Relaxed structures: YPd2Si

Films of YPd2Si with (10-10) faces were cut to different thicknesses. Each has the bulk's composition, and bare surfaces. Indices refer to the conventional cell of the ordered crystal (P63/mmc). The in-plane lattice was held at the bulk's, and all atoms relaxed.

YPd2Si (P63/mmc), relaxed in r2SCAN+rVV10:
{"group": "P6_3/mmc", "cell": {"a": 4.254, "c": 9.087}, "sites": [["Pd", "4f", "1/3", "2/3", 0.5757], ["Si", "2a", 0, 0, 0], ["Y", "2c", "1/3", "2/3", 0.25]]}

The (10-10) surface of YPd2Si (P63/mmc), 3.7 Å film, relaxed in r2SCAN:
8
Lattice="4.265 0 0 0 9.1406 0 0 0 15.4489" pbc="T T F"
Pd 0 5.248 6.494
Pd 0 8.463 6.494
Y 0 2.285 6.855
Si 2.132 0 7.724
Si 2.132 4.57 7.724
Y 0 6.855 8.594
Pd 0 0.678 8.955
Pd 0 3.893 8.955

The (10-10) surface of YPd2Si (P63/mmc), 3.7 Å film, relaxed in PBEsol:
8
Lattice="4.2417 0 0 0 9.0208 0 0 0 15.4489" pbc="T T F"
Pd 0 5.284 6.57
Pd 0 8.248 6.57
Y 0 2.255 6.726
Si 2.121 0 7.724
Si 2.121 4.51 7.724
Y 0 6.766 8.723
Pd 0 0.773 8.879
Pd 0 3.737 8.879

The (10-10) surface of YPd2Si (P63/mmc), 3.7 Å film, relaxed in r2SCAN+rVV10:
8
Lattice="4.2539 0 0 0 9.0884 0 0 0 15.4489" pbc="T T F"
Pd 0 5.27 6.526
Pd 0 8.362 6.526
Y 0 2.272 6.79
Si 2.127 0 7.724
Si 2.127 4.544 7.724
Y 0 6.816 8.659
Pd 0 0.726 8.923
Pd 0 3.818 8.923

The (10-10) surface of YPd2Si (P63/mmc), 7.3 Å film, relaxed in r2SCAN:
16
Lattice="4.265 0 0 0 9.1406 0 0 0 19.1223" pbc="T T F"
Pd 0 5.178 6.58
Pd 0 8.533 6.58
Y 0 2.285 6.75
Si 2.132 0.039 7.64
Si 2.132 4.531 7.64
Y 0 6.855 8.866
Pd 0 0.717 9.049
Pd 0 3.854 9.049
Pd 2.132 5.287 10.074
Pd 2.132 8.424 10.074
Y 2.132 2.285 10.256
Si 0 4.609 11.482
Si 0 9.101 11.482
Y 2.132 6.855 12.372
Pd 2.132 0.608 12.543
Pd 2.132 3.963 12.543

The (10-10) surface of YPd2Si (P63/mmc), 7.3 Å film, relaxed in PBEsol:
16
Lattice="4.2417 0 0 0 9.0208 0 0 0 19.1223" pbc="T T F"
Pd 0 5.16 6.612
Pd 0 8.371 6.612
Y 0 2.255 6.738
Si 2.121 0.002 7.663
Si 2.121 4.508 7.663
Y 0 6.766 8.902
Pd 0 0.715 9.029
Pd 0 3.796 9.029
Pd 2.121 5.225 10.094
Pd 2.121 8.306 10.094
Y 2.121 2.255 10.22
Si 0 4.513 11.46
Si 0 9.018 11.46
Y 2.121 6.766 12.384
Pd 2.121 0.65 12.511
Pd 2.121 3.86 12.511

The (10-10) surface of YPd2Si (P63/mmc), 7.3 Å film, relaxed in r2SCAN+rVV10:
16
Lattice="4.2539 0 0 0 9.0884 0 0 0 19.1223" pbc="T T F"
Pd 0 5.183 6.591
Pd 0 8.45 6.591
Y 0 2.272 6.734
Si 2.127 0.027 7.644
Si 2.127 4.517 7.644
Y 0 6.816 8.886
Pd 0 0.714 9.037
Pd 0 3.83 9.037
Pd 2.127 5.258 10.085
Pd 2.127 8.374 10.085
Y 2.127 2.272 10.236
Si 0 4.571 11.479
Si 0 9.061 11.479
Y 2.127 6.816 12.388
Pd 2.127 0.639 12.531
Pd 2.127 3.905 12.531

The (10-10) surface of YPd2Si (P63/mmc), 11.0 Å film, relaxed in r2SCAN:
24
Lattice="4.265 0 0 0 9.1406 0 0 0 22.7957" pbc="T T F"
Pd 0 5.243 6.589
Pd 0 8.467 6.589
Y 0 2.285 6.719
Si 2.132 4.592 7.663
Si 2.132 9.119 7.663
Y 0 6.855 8.901
Pd 0 0.728 8.986
Pd 0 3.842 8.986
Pd 2.132 5.232 10.141
Pd 2.132 8.479 10.141
Y 2.132 2.285 10.223
Si 0 0 11.398
Si 0 4.57 11.398
Y 2.132 6.855 12.573
Pd 2.132 0.662 12.654
Pd 2.132 3.908 12.654
Pd 0 5.298 13.809
Pd 0 8.413 13.809
Y 0 2.285 13.895
Si 2.132 0.021 15.133
Si 2.132 4.549 15.133
Y 0 6.855 16.077
Pd 0 0.673 16.207
Pd 0 3.897 16.207

The (10-10) surface of YPd2Si (P63/mmc), 11.0 Å film, relaxed in PBEsol:
24
Lattice="4.2417 0 0 0 9.0208 0 0 0 22.7957" pbc="T T F"
Pd 0 5.211 6.621
Pd 0 8.32 6.621
Y 0 2.255 6.724
Si 2.121 4.563 7.684
Si 2.121 8.968 7.684
Y 0 6.766 8.932
Pd 0 0.731 8.989
Pd 0 3.78 8.989
Y 2.121 2.255 10.221
Pd 2.121 5.172 10.151
Pd 2.121 8.359 10.151
Si 0 0 11.398
Si 0 4.51 11.398
Pd 2.121 0.662 12.645
Pd 2.121 3.848 12.645
Y 2.121 6.766 12.575
Pd 0 5.241 13.807
Pd 0 8.29 13.807
Y 0 2.255 13.864
Si 2.121 0.053 15.112
Si 2.121 4.457 15.112
Y 0 6.766 16.071
Pd 0 0.701 16.175
Pd 0 3.809 16.175

The (10-10) surface of YPd2Si (P63/mmc), 11.0 Å film, relaxed in r2SCAN+rVV10:
24
Lattice="4.2539 0 0 0 9.0884 0 0 0 22.7957" pbc="T T F"
Pd 0 5.237 6.6
Pd 0 8.395 6.6
Y 0 2.272 6.71
Si 2.127 4.571 7.669
Si 2.127 9.062 7.669
Y 0 6.816 8.918
Pd 0 0.728 8.986
Pd 0 3.816 8.986
Pd 2.127 5.208 10.147
Pd 2.127 8.425 10.147
Y 2.127 2.272 10.221
Si 0 0 11.398
Si 0 4.544 11.398
Pd 2.127 0.663 12.649
Pd 2.127 3.881 12.649
Y 2.127 6.816 12.575
Pd 0 5.272 13.81
Pd 0 8.36 13.81
Y 0 2.272 13.878
Si 2.127 0.027 15.127
Si 2.127 4.518 15.127
Y 0 6.816 16.086
Pd 0 0.693 16.196
Pd 0 3.851 16.196
